Relaxed structures: Zn3GaAlN4

One point defect at a time was put into Zn3GaAlN4: N vacancy (site 1 of 4); Ga vacancy; Zn-on-Ga antisite. The perfect cell has 36 atoms. Its lattice was held, and the atoms relaxed.

Zn3GaAlN4 (Cc), relaxed in r2SCAN:
{"group": "Cc", "cell": {"a": 14.267, "b": 6.442, "c": 5.643, "beta": 100.87}, "sites": [["Al", "4a", 0.182, 0.3795, 0.5442], ["Ga", "4a", 0.3182, 0.1236, 0.4557], ["N", "4a", 0.1321, 0.3956, 0.8349], ["N", "4a", 0.1756, 0.1291, 0.3739], ["N", "4a", 0.3182, 0.3792, 0.629], ["N", "4a", 0.3723, 0.1093, 0.1628], ["Zn", "4a", 0.0021, 0.4016, 0.7499], ["Zn", "4a", 0.1497, 0.1282, 0.0253], ["Zn", "4a", 0.3497, 0.371, 0.9743]]}

Zn3GaAlN4 (Cc), relaxed in r2SCAN+rVV10:
{"group": "Cc", "cell": {"a": 14.12, "b": 6.432, "c": 5.634, "beta": 100.23}, "sites": [["Al", "4a", 0.1824, 0.38, 0.5475], ["Ga", "4a", 0.3178, 0.123, 0.4522], ["N", "4a", 0.1326, 0.3953, 0.8402], ["N", "4a", 0.1742, 0.1295, 0.3772], ["N", "4a", 0.3195, 0.3788, 0.6259], ["N", "4a", 0.3718, 0.1095, 0.1574], ["Zn", "4a", 0.0021, 0.4025, 0.75], ["Zn", "4a", 0.1482, 0.128, 0.0293], ["Zn", "4a", 0.3513, 0.3714, 0.9703]]}

A neutral N vacancy (site 1 of 4) in Zn3GaAlN4 (Cc), 36-atom cell, spin-polarized, relaxed in r2SCAN:
35
Lattice="7.1134 -3.2211 -0.5384 -0.6427 6.4423 5.6061 -0.6427 -6.4423 5.6061" pbc="T T T"
Zn 2.176 -0.866 0.035
N 2.473 -0.868 1.966
Al 4.304 -0.664 2.187
Zn 4.635 -3.825 2.437
Zn 1.816 0.786 2.818
Ga 2.226 -2.528 2.889
N 4.759 -5.73 3.281
N 4.808 0.737 3.343
Zn 6.559 -5.74 3.637
Zn 6.611 0.614 3.688
N 1.241 -2.521 4.569
N 1.292 3.919 4.584
N 2.016 -5.688 4.727
N 2.054 0.789 4.713
Zn 4.423 -2.457 4.803
Al 3.911 -5.655 4.98
Al 3.91 0.817 5.058
Zn 1.464 -0.826 5.587
Ga 1.917 -4.01 5.655
Ga 1.889 2.414 5.696
N 3.91 -4.016 5.889
N 4.42 -0.731 6.047
N 4.518 -7.091 6.123
N 3.86 2.435 6.073
Zn 6.217 -0.739 6.401
Zn -0.795 -3.889 7.025
N 1.001 -3.973 7.38
N 0.884 2.474 7.365
N 1.674 -0.802 7.497
Zn 4.065 -3.98 7.821
Al 3.563 -0.767 7.776
Zn 1.131 0.797 8.421
Ga 1.599 -2.444 8.478
N 3.583 -2.368 8.768
Zn 3.709 -2.409 10.696

A neutral N vacancy (site 1 of 4) in Zn3GaAlN4 (Cc), 36-atom cell, spin-polarized, relaxed in PBEsol:
35
Lattice="7.1495 -3.2113 -0.55 -0.6557 6.4227 5.5987 -0.6557 -6.4227 5.5987" pbc="T T T"
Zn 2.209 -0.868 0.019
N 2.49 -0.863 1.945
Al 4.331 -0.683 2.192
Zn 4.624 -3.819 2.435
Zn 1.846 0.788 2.796
Ga 2.216 -2.515 2.873
N 4.79 -5.703 3.273
N 4.833 0.741 3.337
Zn 6.587 -5.726 3.63
Zn 6.636 0.596 3.672
N 1.235 -2.51 4.552
N 1.282 3.909 4.564
N 2.03 -5.676 4.704
N 2.064 0.782 4.688
Zn 4.401 -2.437 4.803
Al 3.928 -5.636 4.973
Al 3.924 0.82 5.047
Zn 4.344 4.028 5.087
Ga 1.914 -4 5.639
Zn 1.479 -0.825 5.565
Ga 1.882 2.407 5.676
N 3.907 -3.994 5.887
N 4.441 -0.733 6.034
N 4.54 -7.075 6.115
N 3.849 2.438 6.074
Zn 6.241 -0.735 6.371
Zn -0.81 -3.877 7.021
N 0.872 2.463 7.344
N 0.987 -3.964 7.357
N 1.68 -0.794 7.469
Zn 4.051 -3.975 7.815
Al 3.572 -0.766 7.763
Zn 1.145 0.799 8.397
Ga 1.588 -2.436 8.458
N 3.572 -2.367 8.765

A neutral N vacancy (site 1 of 4) in Zn3GaAlN4 (Cc), 36-atom cell, spin-polarized, relaxed in r2SCAN+rVV10:
35
Lattice="7.0425 -3.2159 -0.4994 -0.6059 6.4318 5.601 -0.6059 -6.4318 5.601" pbc="T T T"
Zn 2.125 -0.859 0.065
N 2.429 -0.861 1.99
Al 4.26 -0.662 2.192
Zn 4.639 -3.812 2.442
Ga 2.228 -2.519 2.919
Zn 1.775 0.784 2.852
N 4.728 -5.717 3.277
N 4.778 0.733 3.34
Zn 6.518 -5.733 3.668
Zn 6.571 0.605 3.719
N 1.258 -2.515 4.602
N 1.31 3.913 4.617
N 2.044 0.791 4.741
N 2.002 -5.676 4.753
Zn 4.428 -2.454 4.801
Al 3.898 -5.652 4.983
Al 3.903 0.813 5.061
Zn 1.458 -0.821 5.615
Ga 1.933 -4 5.682
Ga 1.91 2.415 5.725
N 3.925 -4.013 5.889
N 4.413 -0.736 6.04
N 4.5 -7.086 6.12
N 3.882 2.428 6.077
Zn 6.199 -0.733 6.439
Zn -0.751 -3.88 7.015
N 1.033 -3.966 7.41
N 0.924 2.472 7.4
N 1.681 -0.804 7.521
Zn 4.093 -3.976 7.817
Al 3.572 -0.764 7.775
Zn 1.144 0.794 8.447
Ga 1.634 -2.444 8.501
N 3.62 -2.364 8.764
Zn 3.756 -2.409 10.688

A neutral Ga vacancy in Zn3GaAlN4 (Cc), 36-atom cell, spin-polarized, relaxed in r2SCAN:
35
Lattice="7.1134 -3.2211 -0.5384 -0.6427 6.4423 5.6061 -0.6427 -6.4423 5.6061" pbc="T T T"
Zn 2.078 -0.848 -0.004
N 2.295 -0.796 1.917
Al 4.184 -0.745 2.198
Zn 4.678 -4.005 2.25
Zn 1.753 0.822 2.836
Ga 2.236 -2.456 2.87
N 4.211 -2.358 3.152
N 4.796 -5.705 3.328
N 4.76 0.719 3.275
Zn 6.567 0.623 3.599
Zn 6.583 -5.79 3.68
N 1.262 -2.547 4.557
N 1.997 -5.694 4.721
N 2.039 0.721 4.723
N 1.116 3.885 4.816
Al 3.88 -5.638 5.011
Al 3.933 0.794 4.991
Zn 4.355 -2.363 5.082
Zn 1.511 -0.916 5.584
Ga 1.864 -4.03 5.691
Ga 1.914 2.382 5.679
N 3.835 -4.012 5.942
N 3.885 2.417 5.923
N 4.404 -7.091 6.117
N 4.554 -0.629 6.104
Zn 6.197 -7.118 6.469
Zn -0.762 2.609 6.971
N 0.836 -4.138 7.29
N 1.851 -0.674 7.415
N 1.006 2.446 7.423
Al 3.682 -0.745 7.804
Zn 4.035 -3.999 7.857
Zn 1.167 0.765 8.443
N 4.043 -2.294 8.766
Zn 3.685 -2.37 10.656

A neutral Ga vacancy in Zn3GaAlN4 (Cc), 36-atom cell, spin-polarized, relaxed in PBEsol (doubtful):
35
Lattice="7.1495 -3.2113 -0.55 -0.6557 6.4227 5.5987 -0.6557 -6.4227 5.5987" pbc="T T T"
Zn 2.079 -0.869 -0.026
N 2.298 -0.793 1.9
Zn 4.662 -3.982 2.23
Al 4.196 -0.728 2.181
Zn 1.768 0.82 2.821
Ga 2.229 -2.461 2.87
N 4.193 -2.345 3.153
N 4.737 0.754 3.244
N 4.824 -5.644 3.315
Zn 6.525 0.635 3.624
Zn 6.604 -5.795 3.671
N 1.25 -2.539 4.555
N 2.01 -5.703 4.709
N 2.029 0.707 4.703
N 1.022 3.86 4.858
Al 3.905 -5.618 4.998
Al 3.935 0.803 4.975
Zn 4.34 -2.339 5.082
Zn 1.545 -0.931 5.595
Ga 1.853 -4.028 5.684
Ga 1.892 2.384 5.665
N 3.812 -3.984 5.939
N 3.855 2.44 5.903
N 4.41 -7.083 6.098
N 4.596 -0.615 6.066
Zn 6.198 -7.144 6.426
Zn -0.758 2.597 6.957
N 0.797 -4.172 7.253
N 1.923 -0.668 7.394
N 1.007 2.405 7.435
Al 3.746 -0.753 7.796
Zn 4.046 -3.909 7.861
Zn 1.211 0.718 8.418
N 4.203 -2.244 8.75
Zn 3.71 -2.376 10.561

A neutral Ga vacancy in Zn3GaAlN4 (Cc), 36-atom cell, spin-polarized, relaxed in r2SCAN+rVV10:
35
Lattice="7.0425 -3.2159 -0.4994 -0.6059 6.4318 5.601 -0.6059 -6.4318 5.601" pbc="T T T"
Zn 2.038 -0.84 0.033
N 2.264 -0.79 1.95
Al 4.156 -0.743 2.206
Zn 4.666 -4.003 2.255
Ga 2.23 -2.454 2.898
Zn 1.733 0.829 2.867
N 4.205 -2.355 3.155
N 4.752 -5.703 3.325
N 4.751 0.713 3.276
Zn 6.559 0.615 3.604
Zn 6.53 -5.793 3.71
N 1.269 -2.541 4.587
N 2.037 0.721 4.749
N 1.973 -5.672 4.753
N 1.155 3.884 4.839
Al 3.86 -5.631 5.014
Al 3.934 0.785 4.995
Zn 4.361 -2.363 5.082
Zn 1.498 -0.909 5.611
Ga 1.876 -4.009 5.725
Ga 1.941 2.38 5.704
N 3.849 -4.009 5.946
N 3.91 2.406 5.927
N 4.391 -7.084 6.112
N 4.535 -0.638 6.106
Zn 6.175 -7.091 6.504
Zn -0.718 2.606 6.963
N 0.877 -4.096 7.345
N 1.83 -0.687 7.445
N 1.039 2.442 7.447
Al 3.668 -0.754 7.807
Zn 4.065 -3.999 7.857
Zn 1.167 0.763 8.472
N 4.07 -2.295 8.764
Zn 3.727 -2.368 10.653

A neutral Zn-on-Ga antisite in Zn3GaAlN4 (Cc), 36-atom cell, spin-polarized, relaxed in r2SCAN:
36
Lattice="7.1134 -3.2211 -0.5384 -0.6427 6.4423 5.6061 -0.6427 -6.4423 5.6061" pbc="T T T"
Zn 2.093 -0.854 0.005
N 2.329 -0.794 1.909
Al 4.213 -0.754 2.212
Zn 4.696 -4.016 2.267
Zn 1.767 0.819 2.8
Ga 2.258 -2.447 2.867
N 4.232 -2.369 3.163
N 4.819 -5.729 3.331
N 4.773 0.711 3.311
Zn 6.608 -5.79 3.675
Zn 6.569 0.643 3.67
N 1.286 -2.541 4.557
N 1.22 3.907 4.624
N 2.026 -5.699 4.7
N 2.022 0.755 4.712
Al 3.908 -5.658 5.015
Al 3.921 0.794 5.009
Zn 4.37 -2.388 5.09
Zn 1.528 -0.888 5.567
Ga 1.888 -4.05 5.669
Ga 1.903 2.421 5.668
N 3.884 2.409 5.945
N 3.866 -4.039 5.95
N 4.453 -7.101 6.135
N 4.54 -0.646 6.113
Zn 6.25 -7.126 6.465
Zn -0.783 2.589 6.999
N 0.915 -3.996 7.331
N 1.81 -0.731 7.441
N 0.996 2.47 7.399
Al 3.659 -0.74 7.802
Zn 3.977 -4.015 7.875
Zn 1.199 0.794 8.42
Zn 1.543 -2.454 8.468
N 3.628 -2.33 8.75
Zn 3.655 -2.36 10.678

A neutral Zn-on-Ga antisite in Zn3GaAlN4 (Cc), 36-atom cell, spin-polarized, relaxed in PBEsol:
36
Lattice="7.1495 -3.2113 -0.55 -0.6557 6.4227 5.5987 -0.6557 -6.4227 5.5987" pbc="T T T"
Zn 2.133 -0.85 -0.022
N 2.349 -0.779 1.88
Al 4.24 -0.757 2.208
Zn 4.683 -4.02 2.273
Zn 1.8 0.83 2.773
Ga 2.25 -2.433 2.851
N 4.219 -2.375 3.167
N 4.842 -5.715 3.327
N 4.812 0.705 3.308
Zn 6.629 -5.782 3.661
Zn 6.607 0.639 3.656
N 1.273 -2.517 4.541
N 1.227 3.905 4.595
N 2.034 -5.677 4.67
N 2.034 0.756 4.674
Al 3.922 -5.644 5.006
Al 3.933 0.787 5.001
Zn 4.353 -2.377 5.088
Zn 1.528 -0.867 5.558
Ga 1.902 2.418 5.646
Ga 1.886 -4.026 5.65
N 3.858 -4.024 5.953
N 3.875 2.403 5.952
N 4.478 -7.091 6.126
N 4.545 -0.658 6.107
Zn 6.274 -7.094 6.445
Zn -0.815 2.581 6.995
N 0.904 -3.977 7.311
N 1.79 -0.732 7.425
N 0.969 2.472 7.37
Al 3.645 -0.758 7.798
Zn 3.987 -4.008 7.874
Zn 1.559 -2.44 8.444
Zn 1.2 0.799 8.379
N 3.645 -2.348 8.755
Zn 3.667 -2.365 10.662

A neutral Zn-on-Ga antisite in Zn3GaAlN4 (Cc), 36-atom cell, spin-polarized, relaxed in r2SCAN+rVV10:
36
Lattice="7.0425 -3.2159 -0.4994 -0.6059 6.4318 5.601 -0.6059 -6.4318 5.601" pbc="T T T"
Zn 2.048 -0.848 0.042
N 2.295 -0.793 1.942
Al 4.182 -0.75 2.218
Zn 4.686 -4.009 2.269
Zn 1.741 0.818 2.834
Ga 2.255 -2.447 2.897
N 4.229 -2.363 3.165
N 4.785 -5.719 3.327
N 4.745 0.711 3.308
Zn 6.562 -5.788 3.708
Zn 6.532 0.636 3.698
N 1.3 -2.536 4.591
N 2.008 -5.686 4.728
N 2.009 0.757 4.74
N 1.24 3.904 4.659
Al 3.894 -5.652 5.017
Al 3.911 0.788 5.012
Zn 4.378 -2.385 5.09
Zn 1.517 -0.883 5.596
Ga 1.903 -4.038 5.697
Ga 1.922 2.421 5.696
N 3.903 2.402 5.946
N 3.882 -4.036 5.95
N 4.439 -7.093 6.129
N 4.525 -0.649 6.108
Zn 6.224 -7.109 6.498
Zn -0.737 2.591 6.989
N 0.95 -3.987 7.366
N 1.03 2.466 7.429
N 1.808 -0.731 7.464
Al 3.662 -0.739 7.801
Zn 4.007 -4.008 7.873
Zn 1.206 0.791 8.446
Zn 1.584 -2.452 8.495
N 3.665 -2.326 8.747
Zn 3.702 -2.36 10.671
